Relaxed structures: Pd3In

In Pd3In, one In atom in 8 was replaced by V, Ru or Ta. All runs used one cell of 32 atoms, in which the atoms and the lattice relaxed.

V substituting for In in Pd3In (Pm-3m), 1 in 8, relaxed in PBEsol:
{"group": "Pm-3m", "cell": {"a": 7.903}, "sites": [["In", "1b", 0.5, 0.5, 0.5], ["In", "3c", 0, 0.5, 0.5], ["In", "3d", 0, 0, 0.5], ["Pd", "12i", 0, 0.2437, 0.2437], ["Pd", "12j", 0.2486, 0.2486, 0.5], ["V", "1a", 0, 0, 0]]}

V substituting for In in Pd3In (Pm-3m), 1 in 8, relaxed in r2SCAN:
{"group": "Pm-3m", "cell": {"a": 7.959}, "sites": [["In", "1b", 0.5, 0.5, 0.5], ["In", "3c", 0, 0.5, 0.5], ["In", "3d", 0, 0, 0.5], ["Pd", "12i", 0, 0.2437, 0.2437], ["Pd", "12j", 0.2486, 0.2486, 0.5], ["V", "1a", 0, 0, 0]]}

Ru substituting for In in Pd3In (Pm-3m), 1 in 8, spin-polarized, relaxed in PBEsol:
{"group": "Pm-3m", "cell": {"a": 7.91}, "sites": [["In", "1b", 0.5, 0.5, 0.5], ["In", "3c", 0, 0.5, 0.5], ["In", "3d", 0, 0, 0.5], ["Pd", "12i", 0, 0.2452, 0.2452], ["Pd", "12j", 0.249, 0.249, 0.5], ["Ru", "1a", 0, 0, 0]]}

Ru substituting for In in Pd3In (Pm-3m), 1 in 8, spin-polarized, relaxed in r2SCAN (doubtful):
{"group": "Pm-3m", "cell": {"a": 7.971}, "sites": [["In", "1b", 0.5, 0.5, 0.5], ["In", "3c", 0, 0.5, 0.5], ["In", "3d", 0, 0, 0.5], ["Pd", "12i", 0, 0.2465, 0.2465], ["Pd", "12j", 0.2492, 0.2492, 0.5], ["Ru", "1a", 0, 0, 0]]}

Ta substituting for In in Pd3In (Pm-3m), 1 in 8, relaxed in PBEsol:
{"group": "Pm-3m", "cell": {"a": 7.922}, "sites": [["In", "1b", 0.5, 0.5, 0.5], ["In", "3c", 0, 0.5, 0.5], ["In", "3d", 0, 0, 0.5], ["Pd", "12i", 0, 0.2455, 0.2455], ["Pd", "12j", 0.249, 0.249, 0.5], ["Ta", "1a", 0, 0, 0]]}

Ta substituting for In in Pd3In (Pm-3m), 1 in 8, relaxed in r2SCAN:
{"group": "Pm-3m", "cell": {"a": 7.978}, "sites": [["In", "1b", 0.5, 0.5, 0.5], ["In", "3c", 0, 0.5, 0.5], ["In", "3d", 0, 0, 0.5], ["Pd", "12i", 0, 0.2452, 0.2452], ["Pd", "12j", 0.249, 0.249, 0.5], ["Ta", "1a", 0, 0, 0]]}
